Relaxed structures: P3N5

Hydrostatic pressure was applied to P3N5. The atoms and the lattice relaxed at each pressure.

P3N5 (Imm2), relaxed in PBEsol (VASP):
{"group": "Imm2", "cell": {"a": 2.618, "b": 12.914, "c": 4.41}, "sites": [["N", "2b", 0, 0.5, 0.0083], ["N", "4d", 0, 0.104, 0.0824], ["N", "4d", 0, 0.2238, 0.7247], ["P", "2a", 0, 0, 0.3072], ["P", "4d", 0, 0.3182, 0.4528]]}

P3N5 (Imm2), relaxed in WC (Quantum ESPRESSO):
{"group": "Imm2", "cell": {"a": 2.627, "b": 12.95, "c": 4.42}, "sites": [["N", "2a", 0, 0, 0.0089], ["N", "4d", 0, 0.2763, 0.7242], ["N", "4d", 0, 0.396, 0.0826], ["P", "2b", 0, 0.5, 0.3075], ["P", "4d", 0, 0.1818, 0.4526]]}

P3N5 (Imm2), relaxed in rev-vdW-DF2 (CP2K):
{"group": "Imm2", "cell": {"a": 2.64, "b": 12.967, "c": 4.41}, "sites": [["N", "2a", 0, 0, 0.0125], ["N", "4d", 0, 0.2777, 0.7198], ["N", "4d", 0, 0.3957, 0.0853], ["P", "2b", 0, 0.5, 0.3122], ["P", "4d", 0, 0.1811, 0.4501]]}

P3N5 (Imm2), at 2 GPa, relaxed in PBEsol (VASP):
{"group": "Imm2", "cell": {"a": 2.613, "b": 12.833, "c": 4.368}, "sites": [["N", "2a", 0, 0, 0.9836], ["N", "4d", 0, 0.2777, 0.2816], ["N", "4d", 0, 0.396, 0.9149], ["P", "2b", 0, 0.5, 0.6873], ["P", "4d", 0, 0.1812, 0.5504]]}

P3N5 (Imm2), at 2 GPa, relaxed in rev-vdW-DF2 (CP2K):
{"group": "Imm2", "cell": {"a": 2.634, "b": 12.891, "c": 4.372}, "sites": [["N", "2b", 0, 0.5, 0.9804], ["N", "4d", 0, 0.1043, 0.9124], ["N", "4d", 0, 0.221, 0.2856], ["P", "2a", 0, 0, 0.6832], ["P", "4d", 0, 0.3194, 0.5526]]}

P3N5 (Imm2), at 4 GPa, relaxed in PBEsol (VASP):
{"group": "Imm2", "cell": {"a": 2.609, "b": 12.758, "c": 4.331}, "sites": [["N", "2b", 0, 0.5, 0.0237], ["N", "4d", 0, 0.1041, 0.0874], ["N", "4d", 0, 0.2211, 0.7129], ["P", "2a", 0, 0, 0.3176], ["P", "4d", 0, 0.3193, 0.4467]]}

P3N5 (Imm2), at 4 GPa, relaxed in rev-vdW-DF2 (CP2K):
{"group": "Imm2", "cell": {"a": 2.629, "b": 12.822, "c": 4.339}, "sites": [["N", "2a", 0, 0, 0.9739], ["N", "4d", 0, 0.2799, 0.2899], ["N", "4d", 0, 0.3957, 0.9109], ["P", "2b", 0, 0.5, 0.679], ["P", "4d", 0, 0.1801, 0.5551]]}

P3N5 (Imm2), at 6 GPa, relaxed in PBEsol (VASP):
{"group": "Imm2", "cell": {"a": 2.604, "b": 12.686, "c": 4.299}, "sites": [["N", "2a", 0, 0, 0.0304], ["N", "4d", 0, 0.28, 0.7079], ["N", "4d", 0, 0.3959, 0.0895], ["P", "2b", 0, 0.5, 0.322], ["P", "4d", 0, 0.1801, 0.444]]}

P3N5 (Imm2), at 6 GPa, relaxed in WC (Quantum ESPRESSO):
{"group": "Imm2", "cell": {"a": 2.613, "b": 12.72, "c": 4.308}, "sites": [["N", "2b", 0, 0.5, 0.9689], ["N", "4d", 0, 0.1042, 0.9104], ["N", "4d", 0, 0.2198, 0.2925], ["P", "2a", 0, 0, 0.6778], ["P", "4d", 0, 0.3199, 0.5561]]}

P3N5 (Imm2), at 6 GPa, relaxed in rev-vdW-DF2 (CP2K):
{"group": "Imm2", "cell": {"a": 2.625, "b": 12.756, "c": 4.31}, "sites": [["N", "2b", 0, 0.5, 0.0314], ["N", "4d", 0, 0.1043, 0.0909], ["N", "4d", 0, 0.2192, 0.706], ["P", "2a", 0, 0, 0.3244], ["P", "4d", 0, 0.3203, 0.4429]]}
